Trigonal La2Co2Ga from first principles

This crystal was derived from La2Co2Si (R-3m) by replacing Si by Ga.

The geometry is from r2SCAN (our DFT code, 500 eV cutoff) under symmetry constraints. Values from the hybrid HSE06 (our DFT code), PBEsol (our DFT code) and the machine-learned potential MACE-MPA-0 follow a separate relaxation.

Computing times, on virtual CPUs of a shared AMD EPYC server
Method | k-points | One run
r2SCAN (our DFT code) | 10×10×10 | 95 s on 1 CPU
r2SCAN (VASP) | 10×10×10 | not given
PBEsol (our DFT code) | 10×10×10 | 56 s on 1 CPU
r2SCAN+rVV10 (our DFT code) | 10×10×10 | 68 s on 1 CPU
HSE06 (our DFT code) | 8×8×8 | 2.1 min on 8 CPUs
MACE-MPA-0 | n/a | under 1 s on 1 CPU
PBEsol+DMFT (w2dynamics) | 10×10×10 | not given
One run is the wall time to compute the 5-atom cell from scratch, at fixed geometry with those k-points, plus any analysis of its bands, orbitals and charges, which differs between methods. DMFT's k-points and times are for primitive cells, which can have fewer atoms, and one run covers its bands and all the iterations of its loop.

A machine-learned potential finds that this structure, once disturbed, distorts and gains at least 15 meV per atom. The properties listed below are for a state with no moment on Co. HSE06 tends to make a metal's bands too wide and its moments too large, so a GGA is often nearer to measurement. The density of states is a broadened average over interpolated bands, and can be 20% or more from the value at the Fermi level itself.

Property | Method and value
Formation energy (eV/atom) | r2SCAN gives −0.131, HSE06 gives 0.000, PBEsol gives −0.220, MACE-MPA-0 gives −0.255
Volume per atom (Å³) | r2SCAN gives 25.58, HSE06 gives 26.57, PBEsol gives 24.44, MACE-MPA-0 gives 24.24
Bulk modulus (GPa) | MACE-MPA-0 gives 54
Density of states at E_F (states/eV per atom) | r2SCAN gives 1.23, HSE06 gives 0.89, PBEsol gives 1.27
Highest phonon at Γ (cm⁻¹) | PBEsol gives 271, MACE-MPA-0 gives 230

It has no band gap in r2SCAN, and the states at the Fermi level are mainly La d and Co d. It has none in HSE06 either. Dynamical mean-field theory (PBEsol+DMFT in w2dynamics; U = 7.3 eV and J = 0.88 eV on Co d; no 4f states) describes the paramagnet at 600 K. Such results depend on U and J. The paramagnet is a Fermi liquid. It has a mass enhancement of 1.2 and no large unscreened d moment.

At 0 K, PBEsol finds almost no stiffness against one strain.

The crystal is trigonal (R-3m). Its primitive cell in extended XYZ format, in Å:
5
Lattice="-4.1202 0 0 2.0601 -3.5682 0 2.0601 1.1894 8.6987" pbc="T T T"
Ga 0 0 0
Co 0 0 8.173
Co 0 -2.379 0.526
La -2.06 -1.189 2.196
La 2.06 -1.189 6.503